Relaxed structures: SrNiGe3

In SrNiGe3, every Ge atom was replaced by Ga or Pb. Each began in the structure of SrNiGe3, and the atoms and the lattice relaxed within its symmetry.

SrNiGe3 (I4mm), relaxed in PBEsol (VASP):
{"group": "I4mm", "cell": {"a": 4.338, "c": 9.898}, "sites": [["Ge", "2a", 0, 0, 0.4136], ["Ge", "4b", 0, 0.5, 0.25], ["Ni", "2a", 0, 0, 0.6503], ["Sr", "2a", 0, 0, 0.9991]]}

SrNiGa3 (I4mm), relaxed in PBEsol (VASP):
{"group": "I4mm", "cell": {"a": 4.268, "c": 10.3}, "sites": [["Ga", "2a", 0, 0, 0.4116], ["Ga", "4b", 0, 0.5, 0.2504], ["Ni", "2a", 0, 0, 0.6423], ["Sr", "2a", 0, 0, 0.0082]]}

SrNiPb3 (I4mm), relaxed in PBEsol (VASP):
{"group": "I4mm", "cell": {"a": 4.909, "c": 11.019}, "sites": [["Ni", "2a", 0, 0, 0.6597], ["Pb", "2a", 0, 0, 0.4306], ["Pb", "4b", 0, 0.5, 0.2415], ["Sr", "2a", 0, 0, 0.9897]]}

SrNiPb3 (I4mm), held on the lattice of SrNiGe3, relaxed in r2SCAN (VASP):
{"group": "I4mm", "cell": {"a": 4.367, "c": 9.959}, "sites": [["Ni", "2a", 0, 0, 0.6543], ["Pb", "2a", 0, 0, 0.4272], ["Pb", "4b", 0, 0.5, 0.2426], ["Sr", "2a", 0, 0, 0.9961]]}

SrNiPb3 (I4mm), held on the lattice of SrNiGe3, relaxed in PBEsol (VASP):
{"group": "I4mm", "cell": {"a": 4.338, "c": 9.898}, "sites": [["Ni", "2a", 0, 0, 0.6545], ["Pb", "2a", 0, 0, 0.4272], ["Pb", "4b", 0, 0.5, 0.2426], ["Sr", "2a", 0, 0, 0.996]]}
